Relaxed structures: VMoNi4

In VMoNi4, every Mo atom was replaced by Nb, Hf or Ta. Each began in the structure of VMoNi4, and the atoms and the lattice relaxed within its symmetry.

VMoNi4 (Pmmn), relaxed in r2SCAN (our DFT code):
{"group": "Pmmn", "origin": 2, "cell": {"a": 3.603, "b": 7.579, "c": 5.078}, "sites": [["Mo", "2a", 0.25, 0.25, 0.3738], ["Ni", "4e", 0.25, 0.5803, 0.8779], ["Ni", "4e", 0.25, 0.5817, 0.3721], ["V", "2a", 0.25, 0.25, 0.8759]]}

VMoNi4 (Pmmn), relaxed in PBEsol (VASP):
{"group": "Pmmn", "origin": 2, "cell": {"a": 3.587, "b": 7.554, "c": 5.064}, "sites": [["Mo", "2a", 0.25, 0.25, 0.3738], ["Ni", "4e", 0.25, 0.5806, 0.8779], ["Ni", "4e", 0.25, 0.582, 0.3722], ["V", "2a", 0.25, 0.25, 0.8758]]}

VMoNi4 (Pmmn), relaxed in LDA (our DFT code):
{"group": "Pmmn", "origin": 2, "cell": {"a": 3.558, "b": 7.48, "c": 5.011}, "sites": [["Mo", "2a", 0.25, 0.25, 0.3738], ["Ni", "4e", 0.25, 0.5804, 0.8782], ["Ni", "4e", 0.25, 0.582, 0.3718], ["V", "2a", 0.25, 0.25, 0.8758]]}

NbVNi4 (Pmmn), relaxed in PBEsol (VASP):
{"group": "Pmmn", "origin": 2, "cell": {"a": 3.556, "b": 7.671, "c": 5.194}, "sites": [["Nb", "2a", 0.25, 0.25, 0.375], ["Ni", "4e", 0.25, 0.5782, 0.8825], ["Ni", "4e", 0.25, 0.5819, 0.3657], ["V", "2a", 0.25, 0.25, 0.8759]]}

NbVNi4 (Pmmn), relaxed in LDA (our DFT code):
{"group": "Pmmn", "origin": 2, "cell": {"a": 3.541, "b": 7.589, "c": 5.122}, "sites": [["Nb", "2a", 0.25, 0.25, 0.375], ["Ni", "4e", 0.25, 0.5777, 0.8826], ["Ni", "4e", 0.25, 0.5818, 0.3654], ["V", "2a", 0.25, 0.25, 0.8759]]}

HfVNi4 (Pmmn), relaxed in PBEsol (VASP):
{"group": "Pmmn", "origin": 2, "cell": {"a": 3.11, "b": 7.774, "c": 6.169}, "sites": [["Hf", "2a", 0.25, 0.25, 0.3787], ["Ni", "4e", 0.25, 0.5853, 0.3455], ["Ni", "4e", 0.25, 0.5878, 0.8974], ["V", "2a", 0.25, 0.25, 0.8801]]}

HfVNi4 (Pmmn), relaxed in LDA (our DFT code):
{"group": "Pmmn", "origin": 2, "cell": {"a": 3.092, "b": 7.68, "c": 6.1}, "sites": [["Hf", "2a", 0.25, 0.25, 0.3792], ["Ni", "4e", 0.25, 0.5852, 0.3441], ["Ni", "4e", 0.25, 0.5876, 0.898], ["V", "2a", 0.25, 0.25, 0.8808]]}

TaVNi4 (Pmmn), relaxed in PBEsol (VASP):
{"group": "Pmmn", "origin": 2, "cell": {"a": 3.113, "b": 7.687, "c": 6.011}, "sites": [["Ni", "4e", 0.25, 0.5842, 0.3597], ["Ni", "4e", 0.25, 0.5859, 0.8891], ["Ta", "2a", 0.25, 0.25, 0.375], ["V", "2a", 0.25, 0.25, 0.8768]]}

TaVNi4 (Pmmn), relaxed in LDA (our DFT code):
{"group": "Pmmn", "origin": 2, "cell": {"a": 3.091, "b": 7.6, "c": 5.948}, "sites": [["Ni", "4e", 0.25, 0.584, 0.3592], ["Ni", "4e", 0.25, 0.5857, 0.8895], ["Ta", "2a", 0.25, 0.25, 0.3751], ["V", "2a", 0.25, 0.25, 0.8769]]}

HfVNi4 (Pmmn), held on the lattice of VMoNi4, relaxed in r2SCAN (our DFT code):
{"group": "Pmmn", "origin": 2, "cell": {"a": 3.603, "b": 7.58, "c": 5.079}, "sites": [["Hf", "2a", 0.25, 0.25, 0.376], ["Ni", "4e", 0.25, 0.574, 0.8848], ["Ni", "4e", 0.25, 0.5822, 0.3594], ["V", "2a", 0.25, 0.25, 0.8765]]}

HfVNi4 (Pmmn), held on the lattice of VMoNi4, relaxed in PBEsol (VASP):
{"group": "Pmmn", "origin": 2, "cell": {"a": 3.588, "b": 7.554, "c": 5.064}, "sites": [["Hf", "2a", 0.25, 0.25, 0.3756], ["Ni", "4e", 0.25, 0.5744, 0.8848], ["Ni", "4e", 0.25, 0.5822, 0.3603], ["V", "2a", 0.25, 0.25, 0.8762]]}

HfVNi4 (Pmmn), held on the lattice of VMoNi4, relaxed in LDA (our DFT code):
{"group": "Pmmn", "origin": 2, "cell": {"a": 3.558, "b": 7.48, "c": 5.011}, "sites": [["Hf", "2a", 0.25, 0.25, 0.3756], ["Ni", "4e", 0.25, 0.5741, 0.8849], ["Ni", "4e", 0.25, 0.5822, 0.36], ["V", "2a", 0.25, 0.25, 0.8763]]}
